Relaxed structures: LaSi

Films of LaSi with (010) faces were cut to different thicknesses. Each has the bulk's composition, and bare surfaces. The in-plane lattice was held at the bulk's, and all atoms relaxed.

The (010) surface of LaSi (Pnma), 4.0 Å film, relaxed in r2SCAN:
8
Lattice="6.0698 0 0 0 8.4968 0 0 0 14.9811" pbc="T T F"
La 3.56 2.645 6.421
La 5.545 6.894 6.421
Si 0.862 3.97 6.732
Si 2.173 8.219 6.732
Si 3.897 0.278 8.25
Si 5.208 4.526 8.25
La 0.525 1.603 8.56
La 2.51 5.852 8.56

The (010) surface of LaSi (Pnma), 5.9 Å film, relaxed in r2SCAN:
12
Lattice="6.0698 0 0 0 8.4968 0 0 0 16.9621" pbc="T T F"
La 3.546 2.713 6.441
La 5.559 6.961 6.441
Si 0.387 3.985 6.469
Si 2.648 8.234 6.469
Si 3.823 0.271 8.481
La 0.762 1.52 8.481
Si 5.281 4.519 8.481
La 2.273 5.769 8.481
La 3.546 2.713 10.521
Si 0.387 3.985 10.493
La 5.559 6.961 10.521
Si 2.648 8.234 10.493

The (010) surface of LaSi (Pnma), 7.9 Å film, relaxed in r2SCAN:
16
Lattice="6.0698 0 0 0 8.4968 0 0 0 18.9432" pbc="T T F"
La 3.622 2.65 6.357
La 5.483 6.898 6.357
Si 0.528 3.976 6.482
Si 2.507 8.224 6.482
Si 3.793 0.275 8.398
La 0.706 1.513 8.447
Si 5.312 4.524 8.398
La 2.329 5.761 8.447
La 3.741 2.736 10.496
Si 0.758 3.973 10.546
La 5.363 6.984 10.496
Si 2.277 8.222 10.546
Si 3.562 0.273 12.461
Si 5.542 4.521 12.461
La 0.587 1.598 12.586
La 2.448 5.847 12.586
